Relaxed structures: NbCr2Si6

Biaxial strain was applied to NbCr2Si6 in the (001) plane. Positive strain is tensile. Indices refer to the conventional cell of the ordered crystal (C222). On the hexagonal axes of the simpler crystal in which Cr and Nb aren't told apart, (001) is of the type {0001}. The atoms and the rest of the lattice relaxed, so that the only stress is the imposed one.

NbCr2Si6 (C222), -2% biaxial strain in the (001) plane, relaxed in PBE (GPAW):
{"group": "C222", "cell": {"a": 4.517, "b": 7.725, "c": 6.491}, "sites": [["Cr", "4k", 0.25, 0.25, 0.1622], ["Nb", "2c", 0, 0.5, 0.5], ["Si", "4h", 0, 0.1648, 0.5], ["Si", "8l", 0.2422, 0.0842, 0.8398]]}

NbCr2Si6 (C222), -1% biaxial strain in the (001) plane, relaxed in PBE (GPAW):
{"group": "C222", "cell": {"a": 4.563, "b": 7.804, "c": 6.458}, "sites": [["Cr", "4k", 0.25, 0.25, 0.1627], ["Nb", "2c", 0, 0.5, 0.5], ["Si", "4h", 0, 0.1648, 0.5], ["Si", "8l", 0.2419, 0.0845, 0.8399]]}

NbCr2Si6 (C222), +1% biaxial strain in the (001) plane, relaxed in PBE (GPAW):
{"group": "C222", "cell": {"a": 4.655, "b": 7.962, "c": 6.398}, "sites": [["Cr", "4k", 0.25, 0.25, 0.1638], ["Nb", "2c", 0, 0.5, 0.5], ["Si", "4h", 0, 0.1647, 0.5], ["Si", "8l", 0.2413, 0.0852, 0.8402]]}

NbCr2Si6 (C222), +2% biaxial strain in the (001) plane, relaxed in PBE (GPAW):
{"group": "C222", "cell": {"a": 4.701, "b": 8.041, "c": 6.369}, "sites": [["Cr", "4k", 0.25, 0.25, 0.1643], ["Nb", "2c", 0, 0.5, 0.5], ["Si", "4h", 0, 0.1647, 0.5], ["Si", "8l", 0.241, 0.0856, 0.8404]]}

NbCr2Si6 (C222), +2% biaxial strain in the (001) plane, other dimensions held, relaxed in PBE (GPAW):
{"group": "C222", "cell": {"a": 4.701, "b": 8.041, "c": 6.427}, "sites": [["Cr", "4k", 0.25, 0.25, 0.1638], ["Nb", "2c", 0, 0.5, 0.5], ["Si", "4h", 0, 0.1648, 0.5], ["Si", "8l", 0.2412, 0.0853, 0.8403]]}
